Crystal record: AsSeCl (R3m)

This crystal was built from BiSeCl (R3m) by replacing Bi by As.

VASP relaxed the cell in rev-vdW-DF2, with PBE PAW potentials (Cl, As, Se), a 450 eV cutoff, Gaussian smearing of 0.02 eV. That geometry also served for the hybrid HSE06+D3(BJ) (VASP).

Computing times, on virtual CPUs of a shared Intel Xeon server
Method | k-points | One run
rev-vdW-DF2 (VASP) | 11×11×11 | 45 s on 1 CPU
r2SCAN+D3(BJ) (VASP) | 11×11×11 | 86 s on 1 CPU
MGGAC (VASP) | 11×11×11 | 86 s on 1 CPU
HSE06+D3(BJ) (VASP) | 6×6×6 | 3.1 min on 6 CPUs
DD-PBE0 (VASP) | 6×6×6 | 2.1 min on 6 CPUs
RPA@r2SCAN (VASP) | n/a | 15 min on 8 CPUs
One run is the wall time to compute the 3-atom cell from scratch, at fixed geometry with those k-points, plus any analysis of its bands, orbitals and charges, which differs between methods. One run of DD-PBE0 (VASP) leaves out the run for its permittivity. The RPA's time for a cell covers about twenty starts of its program, on the primitive cell and several k-meshes, which count as one run.

For the thermal conductivity, force constants were fitted to randomly displaced supercells, with k-meshes of their own, for the phonons' Boltzmann equation with three-phonon, four-phonon and isotope scattering. The crystal is perfect, ordered and at its 0 K volume, and conduction and scattering by electrons are left out. With PBEsol, half of about 90 measured crystals came within a fifth and nine in ten within a factor of 1.7, not counting the softest and most anharmonic, for which no value is given. Heat that tunnels between modes is added, by Wigner's formula. In four layered crystals, rev-vdW-DF2 came within 35% along the layers and up to twice too high across them. A learned potential lacks long-range dipole forces, and is typically 10 to 25% from DFT.

data_AsSeCl
_symmetry_space_group_name_H-M 'R3m'
_symmetry_Int_Tables_number 160
_cell_length_a 3.72
_cell_length_b 3.72
_cell_length_c 18.273
_cell_angle_alpha 90
_cell_angle_beta 90
_cell_angle_gamma 120
loop_
_atom_site_label
_atom_site_fract_x
_atom_site_fract_y
_atom_site_fract_z
Cl1 0 0 0.2425
Se1 0 0 0.7488
As1 0 0 0.0014

At 0 K, rev-vdW-DF2 finds no imaginary vibration at the zone centre. The RPA's numerical error is about 5 meV per atom in a crystal with a clear gap and 15 in one without, or at times three times that, so it doesn't resolve smaller differences. In RPA@r2SCAN (VASP), at the rev-vdW-DF2 geometry and so with some strain energy, this crystal's formation energy from the elements is −0.373 eV/atom.

Band gap (eV): rev-vdW-DF2 gives 1.09, HSE06+D3(BJ) gives 1.70
Formation energy (eV/atom): rev-vdW-DF2 gives −0.456
Volume per atom (Å³): rev-vdW-DF2 gives 24.34
Mean lattice thermal conductivity at 300 K (W/(m K)): rev-vdW-DF2 gives 3.70

In rev-vdW-DF2 the gap is indirect; the valence edge is mainly Se p and Cl p; the conduction edge is mainly As p. Local-orbital vdW-DF in the program SIESTA disagrees on the volume per atom, giving 27.93 Å³. PBEsol+D3(BJ) in the program GPAW disagrees on the volume per atom, giving 22.45 Å³.